Orthorhombic InAuZrTe3 from first principles

The starting structure is a calculated one from the Open Quantum Materials Database.

The geometry is from r2SCAN (VASP, 450 eV cutoff) under symmetry constraints. Single-point runs followed with SG4 (VASP). Values from PBEsol (VASP) and the machine-learned potential PET-OMat-S follow a separate relaxation.

Computing times, on virtual CPUs of a shared AMD EPYC server
Method | k-points | One run
r2SCAN (VASP) | 7×7×3 | not given
r2SCAN (GPAW) | 7×7×3 | 10 min on 8 CPUs
PBEsol (VASP) | 7×7×3 | not given
SG4 (VASP) | 7×7×3 | not given
PET-OMat-S | n/a | under 1 s on 1 CPU
One run is the wall time to compute the 12-atom cell from scratch, at fixed geometry with those k-points, plus any analysis of its bands, orbitals and charges, which differs between methods.

SG4 is a GGA for solids, built on the semiclassical atom's expansion to fourth order. The density of states is a broadened average over interpolated bands, and can be 20% or more from the value at the Fermi level itself.

The crystal is orthorhombic (Cmcm). Its primitive cell in POSCAR format:
InAuZrTe3
1.0
-4.1249 0 0
-2.0624 7.6378 0
0 0 -10.9358
Zr In Te Au
2 2 6 2
Direct
0 0 0
0 0 0.5
0.2313 0.5374 0.75
0.7687 0.4626 0.25
0.9184 0.1632 0.75
0.0816 0.8368 0.25
0.6361 0.7277 0.9572
0.3639 0.2723 0.0428
0.3639 0.2723 0.4572
0.6361 0.7277 0.5428
0.5377 0.9245 0.75
0.4623 0.0755 0.25

Formation energy (eV/atom): r2SCAN gives −0.584, PBEsol gives −0.497, PET-OMat-S gives −0.515
Volume per atom (Å³): r2SCAN gives 28.71, PBEsol gives 26.43, PET-OMat-S gives 28.79
Bulk modulus (GPa): PBEsol gives 36, PET-OMat-S gives 27
Density of states within 0.4 eV of E_F (states/eV per atom): r2SCAN gives 0.19, PBEsol gives 0.27, SG4 gives 0.24
Shear modulus (GPa): PBEsol gives 20, PET-OMat-S gives 11
Debye temperature from elasticity (K): PBEsol gives 174, PET-OMat-S gives 129

It has no band gap in r2SCAN, and the states at the Fermi level are mainly Zr d and Te p.

At 0 K, PET-OMat-S finds a vibration that is very soft or unstable.